Computed properties of GdZnTl (P63/mmc)

GdZnTl was derived from LaZnTl (P63/mmc) by replacing La by Gd.

How was it computed?
Structure relaxed by PBEsol in our DFT code. Also run on that structure: PBEsol+U (VASP; U = 6 eV on Gd f, U = 6 eV on Dy f). Relaxed separately: the machine-learned potential MACE-MPA-0.

Computing times, on virtual CPUs of a shared Intel Xeon (Granite Rapids) server
Method | k-points | One run
PBEsol (our DFT code) | 9×9×5 | 1.9 min on 2 CPUs
r2SCAN+D3(BJ)-ATM (our DFT code) | 9×9×5 | 2.3 min on 2 CPUs
MACE-MPA-0 | n/a | under 1 s on 1 CPU
One run is the wall time to compute the 6-atom cell from scratch, at fixed geometry with those k-points, plus any analysis of its bands, orbitals and charges, which differs between methods.

A machine-learned potential finds that this structure, once disturbed, distorts and gains at least 9 meV per atom. The density of states is a broadened average over interpolated bands, and can be 20% or more from the value at the Fermi level itself. The orbitals' densities at the program's own Fermi level add up to more than the PBEsol density of states. Two such values in three are over 10% too low, and some by half. PBEsol: Without U the 4f levels lie too near the Fermi level. PBEsol+U: An open 4f shell can settle in one of several states. Bulk GdZnTl was computed with parallel spins. At its relaxed geometry under PBEsol, the lower of two antiparallel starts ends within 15 meV per magnetic atom, so the true order is left open.

Where are the atoms?
The crystal is hexagonal (P63/mmc). Its primitive cell in extended XYZ format, in Å:
6
Lattice="4.6765 0 0 -2.3383 4.05 0 0 0 7.145" pbc="T T T"
Zn 2.338 1.35 1.786
Zn 0 2.7 5.359
Gd 0 0 0
Gd 0 0 3.572
Tl 2.338 1.35 5.359
Tl 0 2.7 1.786

What does the calculation predict?
Property | PBEsol | PBEsol+U | MACE-MPA-0
Formation energy (eV/atom) | −0.382 | n/a | −0.336
Spin moment per atom (μB) | 2.45 | 2.48 | n/a
Volume per atom (Å³) | 22.55 | n/a | 23.48
Bulk modulus (GPa) | n/a | n/a | 56
Density of states at E_F (states/eV per atom) | 0.56 | 0.47 | n/a

It has no band gap in PBEsol, and the states at the Fermi level are mainly Gd d and Gd f.

What is known of its stability?
At 0 K, MACE-MPA-0 finds it unstable, with imaginary vibration at the zone centre (down to 61i cm⁻¹).